Tetragonal Ga4AlSb5 from first principles

This crystal was modelled from Ga4AlP5 (I-4m2; itself made from GaP by substitution) by replacing P by Sb.

Method
The geometry is from PBE (VASP, 520 eV cutoff) under symmetry constraints. Single-point runs followed with rSCAN (VASP). Values from the machine-learned potential MACE-MPA-0+D3(BJ) follow a separate relaxation.

Computing times, on virtual CPUs of a shared server
Method | k-points | One run
PBE (VASP) | 6×6×6 | 3.5 min on 2 CPUs
rSCAN (VASP) | 6×6×6 | 11 min on 2 CPUs
MACE-MPA-0+D3(BJ) | n/a | under 1 s on 1 CPU
One run is the wall time to compute the 10-atom cell from scratch, at fixed geometry with those k-points, plus any analysis of its bands, orbitals and charges, which differs between methods.

The hardness isn't simulated, but is estimated as 0.151 times the shear modulus, by Teter's empirical rule. In tests on known covalent crystals, that was typically within 20% of the measured hardness, and at times 50% off. It leaves out the hardening of real samples by alloying, dopants and other defects.

Properties
Property | Method and value
Band gap (eV) | PBE gives 0.00, rSCAN gives 0.32
Formation energy (eV/atom) | PBE gives −0.159, MACE-MPA-0+D3(BJ) gives −0.107
Volume per atom (Å³) | PBE gives 30.10, MACE-MPA-0+D3(BJ) gives 28.74
Bulk modulus (GPa) | MACE-MPA-0+D3(BJ) gives 56
Vickers hardness estimate (GPa) | MACE-MPA-0+D3(BJ) gives 3.9
Shear modulus (GPa) | MACE-MPA-0+D3(BJ) gives 26

It has no band gap in PBE. Local-orbital LDA in the program CP2K disagrees on the Vickers hardness estimate, giving 5.1 GPa.

Stability
At 0 K, local-orbital LDA in the program CP2K finds no imaginary vibration at the zone centre.

Structure
Tetragonal, I-4m2 (No. 119), with a = 4.408 Å, c = 30.983 Å
Al 2a (0, 0, 0)
Sb 4f (1/2, 0, 0.0502), 4f (0, 1/2, 0.1501), 2d (1/2, 0, 1/4)
Ga 4e (0, 0, 0.3998), 4e (0, 0, 0.2001)

Al has 4 Sb at 2.70 Å; Ga has 4 Sb at 2.69 to 2.70 Å.